Relaxed structures: PtNi3Ge4

Hydrostatic pressure was applied to PtNi3Ge4. The atoms and the lattice relaxed at each pressure.

PtNi3Ge4 (P4/mmm), unstable to distortion according to a learned potential, relaxed in LAK (VASP):
{"group": "P4/mmm", "cell": {"a": 3.063, "c": 11.957}, "sites": [["Ge", "2g", 0, 0, 0.1399], ["Ge", "2g", 0, 0, 0.3803], ["Ni", "1d", 0.5, 0.5, 0.5], ["Ni", "2h", 0.5, 0.5, 0.2652], ["Pt", "1c", 0.5, 0.5, 0]]}

PtNi3Ge4 (P4/mmm), unstable to distortion according to a learned potential, relaxed in RPBE (SIESTA):
{"group": "P4/mmm", "cell": {"a": 3.063, "c": 12.259}, "sites": [["Ge", "2g", 0, 0, 0.1391], ["Ge", "2g", 0, 0, 0.3805], ["Ni", "1d", 0.5, 0.5, 0.5], ["Ni", "2h", 0.5, 0.5, 0.2645], ["Pt", "1c", 0.5, 0.5, 0]]}

PtNi3Ge4 (P4/mmm), at 5 GPa, relaxed in PBEsol (Quantum ESPRESSO) (doubtful):
{"group": "P4/mmm", "cell": {"a": 2.932, "c": 12.015}, "sites": [["Ge", "2g", 0, 0, 0.1416], ["Ge", "2g", 0, 0, 0.3812], ["Ni", "1d", 0.5, 0.5, 0.5], ["Ni", "2h", 0.5, 0.5, 0.265], ["Pt", "1c", 0.5, 0.5, 0]]}

PtNi3Ge4 (P4/mmm), at 5 GPa, relaxed in RPBE (SIESTA):
{"group": "P4/mmm", "cell": {"a": 3.018, "c": 12.188}, "sites": [["Ge", "2g", 0, 0, 0.1403], ["Ge", "2g", 0, 0, 0.3803], ["Ni", "1d", 0.5, 0.5, 0.5], ["Ni", "2h", 0.5, 0.5, 0.2638], ["Pt", "1c", 0.5, 0.5, 0]]}

PtNi3Ge4 (P4/mmm), at 10 GPa, relaxed in PBEsol (Quantum ESPRESSO):
{"group": "P4/mmm", "cell": {"a": 2.897, "c": 12.0}, "sites": [["Ge", "2g", 0, 0, 0.1423], ["Ge", "2g", 0, 0, 0.3814], ["Ni", "1d", 0.5, 0.5, 0.5], ["Ni", "2h", 0.5, 0.5, 0.2644], ["Pt", "1c", 0.5, 0.5, 0]]}

PtNi3Ge4 (P4/mmm), at 10 GPa, relaxed in RPBE (SIESTA):
{"group": "P4/mmm", "cell": {"a": 2.995, "c": 12.015}, "sites": [["Ge", "2g", 0, 0, 0.1411], ["Ge", "2g", 0, 0, 0.3808], ["Ni", "1d", 0.5, 0.5, 0.5], ["Ni", "2h", 0.5, 0.5, 0.2627], ["Pt", "1c", 0.5, 0.5, 0]]}

PtNi3Ge4 (P4/mmm), at 15 GPa, relaxed in PBEsol (Quantum ESPRESSO):
{"group": "P4/mmm", "cell": {"a": 2.868, "c": 11.956}, "sites": [["Ge", "2g", 0, 0, 0.143], ["Ge", "2g", 0, 0, 0.3816], ["Ni", "1d", 0.5, 0.5, 0.5], ["Ni", "2h", 0.5, 0.5, 0.2648], ["Pt", "1c", 0.5, 0.5, 0]]}

PtNi3Ge4 (P4/mmm), at 15 GPa, relaxed in LAK (VASP):
{"group": "P4/mmm", "cell": {"a": 2.896, "c": 12.205}, "sites": [["Ge", "2g", 0, 0, 0.1433], ["Ge", "2g", 0, 0, 0.382], ["Ni", "1d", 0.5, 0.5, 0.5], ["Ni", "2h", 0.5, 0.5, 0.2647], ["Pt", "1c", 0.5, 0.5, 0]]}

PtNi3Ge4 (P4/mmm), at 15 GPa, relaxed in RPBE (SIESTA):
{"group": "P4/mmm", "cell": {"a": 2.955, "c": 12.034}, "sites": [["Ge", "2g", 0, 0, 0.1413], ["Ge", "2g", 0, 0, 0.3807], ["Ni", "1d", 0.5, 0.5, 0.5], ["Ni", "2h", 0.5, 0.5, 0.2617], ["Pt", "1c", 0.5, 0.5, 0]]}
